Relaxed structures: Zr2Ni2ZnGe

A uniaxial stress strained Zr2Ni2ZnGe along [010]. Positive strain is tensile. Indices refer to the conventional cell of the ordered crystal (Amm2). On the hexagonal axes of the simpler crystal in which Ni and Zn aren't told apart, [010] is of the type <11-20>. The atoms and the rest of the lattice relaxed, so that the only stress is the imposed one.

Zr2Ni2ZnGe (Amm2), -2% uniaxial strain along [010], spin-polarized, relaxed in PBE (VASP):
{"group": "Amm2", "cell": {"a": 8.251, "b": 5.026, "c": 8.854}, "sites": [["Ge", "4c", 0.2425, 0, 0.0058], ["Ni", "2a", 0, 0, 0.8316], ["Ni", "2b", 0.5, 0, 0.1656], ["Ni", "4d", 0, 0.2443, 0.5869], ["Zn", "4e", 0.5, 0.2401, 0.4088], ["Zr", "4c", 0.1765, 0, 0.3338], ["Zr", "4c", 0.2981, 0, 0.6669]]}

Zr2Ni2ZnGe (Amm2), -1% uniaxial strain along [010], spin-polarized, relaxed in PBE (VASP):
{"group": "Amm2", "cell": {"a": 8.225, "b": 5.078, "c": 8.831}, "sites": [["Ge", "4c", 0.2426, 0, 0.0058], ["Ni", "2a", 0, 0, 0.8316], ["Ni", "2b", 0.5, 0, 0.1658], ["Ni", "4d", 0, 0.2438, 0.5865], ["Zn", "4e", 0.5, 0.2395, 0.4091], ["Zr", "4c", 0.177, 0, 0.3336], ["Zr", "4c", 0.297, 0, 0.6672]]}

Zr2Ni2ZnGe (Amm2), +1% uniaxial strain along [010], spin-polarized, relaxed in PBE (VASP):
{"group": "Amm2", "cell": {"a": 8.177, "b": 5.18, "c": 8.788}, "sites": [["Ge", "4c", 0.2428, 0, 0.0059], ["Ni", "2a", 0, 0, 0.8316], ["Ni", "2b", 0.5, 0, 0.1661], ["Ni", "4d", 0, 0.2426, 0.5856], ["Zn", "4e", 0.5, 0.2384, 0.4097], ["Zr", "4c", 0.178, 0, 0.333], ["Zr", "4c", 0.2951, 0, 0.6679]]}

Zr2Ni2ZnGe (Amm2), +2% uniaxial strain along [010], spin-polarized, relaxed in PBE (VASP):
{"group": "Amm2", "cell": {"a": 8.154, "b": 5.232, "c": 8.768}, "sites": [["Ge", "4c", 0.2428, 0, 0.0059], ["Ni", "2a", 0, 0, 0.8314], ["Ni", "2b", 0.5, 0, 0.1663], ["Ni", "4d", 0, 0.2418, 0.5851], ["Zn", "4e", 0.5, 0.2378, 0.41], ["Zr", "4c", 0.1784, 0, 0.3327], ["Zr", "4c", 0.2942, 0, 0.6683]]}

Zr2Ni2ZnGe (Amm2), +2% uniaxial strain along [010], other dimensions held, spin-polarized, relaxed in PBE (VASP):
{"group": "Amm2", "cell": {"a": 8.201, "b": 5.232, "c": 8.809}, "sites": [["Ge", "4c", 0.2425, 0, 0.0061], ["Ni", "2a", 0, 0, 0.8315], ["Ni", "2b", 0.5, 0, 0.1661], ["Ni", "4d", 0, 0.2419, 0.5854], ["Zn", "4e", 0.5, 0.238, 0.4097], ["Zr", "4c", 0.1782, 0, 0.3328], ["Zr", "4c", 0.2938, 0, 0.6682]]}
